Relaxed structures: TaMoCo6

One point defect at a time was put into TaMoCo6: Ta-on-Co antisite (site 1 of 2); Co vacancy (site 2 of 2). The perfect cell has 24 atoms. Its lattice was held, and the atoms relaxed.

A neutral Co vacancy (site 2 of 2) in TaMoCo6 (P-6m2), 24-atom cell, relaxed in PBEsol:
23
Lattice="-2.5345 -4.39 4.0615 5.0691 0 4.0615 -2.5345 4.39 4.0615" pbc="T T T"
Co 1.226 -0.75 2.035
Co 0.014 1.376 2.05
Co -1.247 -0.718 2.068
Mo -2.569 -1.45 4.116
Co 0.005 -1.399 4.055
Co -1.206 0.696 4.061
Co 1.214 0.695 4.068
Co -2.534 3 4.088
Ta -0.007 -2.923 6.092
Co -1.185 -0.7 6.073
Co 1.263 -0.687 6.088
Ta -2.598 1.38 6.092
Co -0.002 1.439 6.055
Ta 2.575 1.56 6.092
Co 1.347 -3.695 8.126
Mo -2.563 -1.44 8.068
Co 0.013 -1.368 8.108
Co -3.878 0.673 8.138
Co -1.196 0.681 8.12
Co 1.204 0.695 8.096
Mo 0.006 2.923 8.123
Co -1.237 -0.699 10.141
Co -0.013 1.421 10.166
